Tetragonal CsLi2CrO4 from first principles

This crystal was derived from KLi2CrO4 (I-42m) by replacing K by Cs.

We optimised the atoms and lattice with plane-wave HSE06 in VASP, keeping the symmetry. We then ran TPSS (VASP) on the result. For comparison we relaxed it with r2SCAN (VASP) and the machine-learned potential PET-OMat-S.

Computing times, on virtual CPUs of a shared Intel Xeon server
Method | k-points | One run
HSE06 (VASP) | 3×3×3 | not given
r2SCAN (VASP) | 10×10×10 | not given
TPSS (VASP) | 10×10×10 | not given
MGGAC (VASP) | 10×10×10 | not given
PET-OMat-S | n/a | under 1 s on 1 CPU
PBEsol+DMFT (w2dynamics) | 10×10×10 | 25 min on 8 CPUs
One run is the wall time to compute the 8-atom cell from scratch, at fixed geometry with those k-points, plus any analysis of its bands, orbitals and charges, which differs between methods. Semilocal runs correct the energies, forces and stresses of HSE06 (VASP) for a coarse k-mesh, and a single run's time leaves them out. DMFT's k-points and times are for primitive cells, which can have fewer atoms, and one run covers its bands and all the iterations of its loop.

A machine-learned potential finds that this structure, once disturbed, distorts and gains at least 99 meV per atom. The HSE06 k-mesh is coarse, which can put its gap about 0.05 eV off. Bulk CsLi2CrO4 was computed with parallel spins. At its relaxed geometry under PBEsol, the lower of two antiparallel starts ends within 15 meV per magnetic atom, so the true order is left open.

Property | Method and value
Band gap (eV) | HSE06 gives 2.66, r2SCAN gives 0.60, TPSS gives 0.32
Formation energy (eV/atom) | HSE06 gives −1.826, r2SCAN gives −2.007
Spin moment per atom (μB) | HSE06 gives 0.12, r2SCAN gives 0.12, TPSS gives 0.13
Volume per atom (Å³) | HSE06 gives 14.47, r2SCAN gives 14.43, PET-OMat-S gives 14.95

Dynamical mean-field theory (PBEsol+DMFT in w2dynamics; U = 5.7 eV and J = 0.7 eV on Cr d; a static U of 8 eV on O p) describes the paramagnet at 600 K. Such results depend on U and J, and some true Mott insulators stay metals. The paramagnet is a metal whose quasiparticles are damped, so its mass enhancement is rough. It has a mass enhancement of 2.9 and unscreened d moments of up to 1.0 μB.

At 0 K, PET-OMat-S finds it unstable, with imaginary vibration at the zone centre (down to 66i cm⁻¹).

The crystal is tetragonal (I-42m). Its primitive cell in POSCAR format:
CsLi2CrO4
1.0
-2.7584 2.7584 3.8031
2.7584 -2.7584 3.8031
2.7584 2.7584 -3.8031
Li O Cs Cr
2 4 1 1
Direct
0.75 0.25 0.5
0.25 0.75 0.5
0.5318 0.5318 0.341
0.4682 0.8092 0
0.1908 0.1908 0.659
0.8092 0.4682 0
0 0 0
0.5 0.5 0

Cr has 4 O at 1.70 Å.